Relaxed structures: InVO4

The outermost plane of O on both faces of a (001) film of InVO4 was replaced by S or Se. The film has 18 atoms in its cell. They relaxed, at the in-plane lattice that an earlier step gave it.

A (001) film of InVO4, about 7 Å thick, relaxed in PBEsol (Quantum ESPRESSO):
18
Lattice="4.7394 0 0 0 5.6315 0 0 0 19.9279" pbc="T T F"
O 1.29 2.387 6.654
O 1.196 5.012 6.814
In 4.651 0.986 7.477
V 1.98 3.73 7.545
O 3.522 4.82 7.998
O 3.188 2.202 8.457
O 1.193 3.467 9.074
O 0.992 0.735 9.292
V 2.141 1.836 9.964
In 4.511 4.651 9.964
O 3.291 0.735 10.636
O 3.089 3.467 10.854
O 1.094 2.202 11.471
O 0.76 4.82 11.93
V 2.303 3.73 12.383
In 4.371 0.986 12.451
O 3.086 5.012 13.114
O 2.993 2.387 13.274

A (001) film of InVO4, about 7 Å thick, with S for the outermost O, spin-polarized, relaxed in PBEsol (Quantum ESPRESSO):
18
Lattice="4.7394 0 0 0 5.6315 0 0 0 19.6494" pbc="T T F"
S 1.359 2.534 5.789
S 1.443 4.968 5.845
In 4.677 0.906 7.12
V 2.298 3.598 7.62
O 3.515 4.841 7.924
O 3.197 2.106 8.131
O 1.165 3.488 8.935
O 0.971 0.783 9.014
V 2.141 1.875 9.825
In 4.511 4.841 9.825
O 3.311 0.783 10.636
O 3.118 3.488 10.714
O 1.086 2.106 11.519
O 0.768 4.841 11.726
V 1.985 3.598 12.03
In 4.345 0.906 12.529
S 2.84 4.968 13.804
S 2.923 2.534 13.861

A (001) film of InVO4, about 7 Å thick, with Se for the outermost O, spin-polarized, relaxed in PBEsol (Quantum ESPRESSO):
18
Lattice="4.7394 0 0 0 5.6315 0 0 0 19.6494" pbc="T T F"
Se 1.45 2.476 5.625
Se 1.588 5.106 5.687
In 4.623 0.897 7.109
V 2.323 3.59 7.615
O 3.553 4.818 7.933
O 3.209 2.104 8.157
O 1.171 3.478 8.908
O 0.974 0.771 8.997
V 2.141 1.855 9.825
In 4.511 4.829 9.825
O 3.308 0.771 10.653
O 3.112 3.478 10.741
O 1.074 2.104 11.492
O 0.729 4.818 11.716
V 1.959 3.59 12.035
In 4.398 0.897 12.541
Se 2.833 2.476 14.024
Se 2.694 5.106 13.962
